Relaxed structures: MnTa2S4Se2

In MnTa2S4Se2, one Ta atom in 8 (site 1 of 2) was replaced by V or Zr. All runs used one cell of 36 atoms, in which the atoms and the lattice relaxed.

MnTa2S4Se2 (P3m1), spin-polarized, not the ground state, relaxed in r2SCAN+rVV10:
{"group": "P3m1", "cell": {"a": 3.352, "c": 18.968}, "sites": [["Mn", "1a", 0, 0, 0.9996], ["S", "1a", 0, 0, 0.5931], ["S", "1a", 0, 0, 0.7562], ["S", "1b", "1/3", "2/3", 0.2692], ["S", "1b", "1/3", "2/3", 0.4323], ["Se", "1b", "1/3", "2/3", 0.0813], ["Se", "1b", "1/3", "2/3", 0.9183], ["Ta", "1a", 0, 0, 0.3509], ["Ta", "1b", "1/3", "2/3", 0.6745]]}

MnTa2S4Se2 (P3m1), spin-polarized, not the ground state, relaxed in rVV10:
{"group": "P3m1", "cell": {"a": 3.372, "c": 18.933}, "sites": [["Mn", "1a", 0, 0, 0.999], ["S", "1a", 0, 0, 0.2422], ["S", "1a", 0, 0, 0.4082], ["S", "1c", "2/3", "1/3", 0.5678], ["S", "1c", "2/3", "1/3", 0.7338], ["Se", "1c", "2/3", "1/3", 0.0802], ["Se", "1c", "2/3", "1/3", 0.9173], ["Ta", "1a", 0, 0, 0.6507], ["Ta", "1c", "2/3", "1/3", 0.3255]]}

V substituting for Ta (site 1 of 2) in MnTa2S4Se2 (P3m1), 1 in 8, spin-polarized, not the ground state, relaxed in r2SCAN+rVV10:
{"group": "P3m1", "cell": {"a": 6.683, "c": 18.989}, "sites": [["Mn", "1a", 0, 0, 0.9999], ["Mn", "3d", 0.5001, 0.0001, 0.9999], ["S", "1a", 0, 0, 0.594], ["S", "1a", 0, 0, 0.7552], ["S", "1c", "2/3", "1/3", 0.2701], ["S", "1c", "2/3", "1/3", 0.4313], ["S", "3d", 0.1644, 0.3288, 0.4309], ["S", "3d", 0.1647, 0.3293, 0.2701], ["S", "3d", 0.5004, 0.0008, 0.7565], ["S", "3d", 0.5005, 0.0011, 0.5927], ["Se", "1c", "2/3", "1/3", 0.0819], ["Se", "1c", "2/3", "1/3", 0.9182], ["Se", "3d", 0.1667, 0.3334, 0.9183], ["Se", "3d", 0.1668, 0.3335, 0.0818], ["Ta", "1c", "2/3", "1/3", 0.6745], ["Ta", "3d", 0.0054, 0.5027, 0.3508], ["Ta", "3d", 0.169, 0.338, 0.6744], ["V", "1a", 0, 0, 0.3503]]}

V substituting for Ta (site 1 of 2) in MnTa2S4Se2 (P3m1), 1 in 8, spin-polarized, not the ground state, relaxed in rVV10:
{"group": "P3m1", "cell": {"a": 6.727, "c": 18.909}, "sites": [["Mn", "1a", 0, 0, 0.0014], ["Mn", "3d", 0.5002, 0.0005, 0.0013], ["S", "1a", 0, 0, 0.5928], ["S", "1a", 0, 0, 0.7559], ["S", "1c", "2/3", "1/3", 0.2673], ["S", "1c", "2/3", "1/3", 0.4316], ["S", "3d", 0.1632, 0.3264, 0.4311], ["S", "3d", 0.1634, 0.3268, 0.2675], ["S", "3d", 0.5009, 0.0019, 0.7581], ["S", "3d", 0.501, 0.002, 0.5906], ["Se", "1c", "2/3", "1/3", 0.0834], ["Se", "1c", "2/3", "1/3", 0.9198], ["Se", "3d", 0.1665, 0.3331, 0.9199], ["Se", "3d", 0.1668, 0.3336, 0.0833], ["Ta", "1c", "2/3", "1/3", 0.6741], ["Ta", "3d", 0.0051, 0.5026, 0.3495], ["Ta", "3d", 0.1706, 0.3412, 0.674], ["V", "1a", 0, 0, 0.3492]]}

Zr substituting for Ta (site 1 of 2) in MnTa2S4Se2 (P3m1), 1 in 8, spin-polarized, not the ground state, relaxed in r2SCAN+rVV10:
{"group": "P3m1", "cell": {"a": 6.751, "c": 18.959}, "sites": [["Mn", "1a", 0, 0, 0.9997], ["Mn", "3d", 0.5004, 0.0008, 0.9999], ["S", "1a", 0, 0, 0.5941], ["S", "1a", 0, 0, 0.7564], ["S", "1c", "2/3", "1/3", 0.2713], ["S", "1c", "2/3", "1/3", 0.4286], ["S", "3d", 0.1708, 0.3416, 0.2663], ["S", "3d", 0.1708, 0.3417, 0.4334], ["S", "3d", 0.5, 0, 0.7565], ["S", "3d", 0.5002, 0.0003, 0.594], ["Se", "1c", "2/3", "1/3", 0.0814], ["Se", "1c", "2/3", "1/3", 0.919], ["Se", "3d", 0.1667, 0.3334, 0.0809], ["Se", "3d", 0.1668, 0.3337, 0.9192], ["Ta", "1c", "2/3", "1/3", 0.6751], ["Ta", "3d", 0.0162, 0.5081, 0.35], ["Ta", "3d", 0.1669, 0.3337, 0.675], ["Zr", "1a", 0, 0, 0.3501]]}

Zr substituting for Ta (site 1 of 2) in MnTa2S4Se2 (P3m1), 1 in 8, spin-polarized, not the ground state, relaxed in rVV10:
{"group": "P3m1", "cell": {"a": 6.789, "c": 18.886}, "sites": [["Mn", "1a", 0, 0, 0.0004], ["Mn", "3d", 0.5006, 0.0012, 0.0007], ["S", "1a", 0, 0, 0.5922], ["S", "1a", 0, 0, 0.7583], ["S", "1c", "2/3", "1/3", 0.2688], ["S", "1c", "2/3", "1/3", 0.4296], ["S", "3d", 0, 0.5, 0.5926], ["S", "3d", 0.0004, 0.5002, 0.758], ["S", "3d", 0.1704, 0.3409, 0.2639], ["S", "3d", 0.1706, 0.3413, 0.4342], ["Se", "1c", "2/3", "1/3", 0.0828], ["Se", "1c", "2/3", "1/3", 0.9194], ["Se", "3d", 0.1667, 0.3333, 0.082], ["Se", "3d", 0.1668, 0.3337, 0.9197], ["Ta", "1c", "2/3", "1/3", 0.6751], ["Ta", "3d", 0.0147, 0.5073, 0.3492], ["Ta", "3d", 0.166, 0.332, 0.6749], ["Zr", "1a", 0, 0, 0.3494]]}
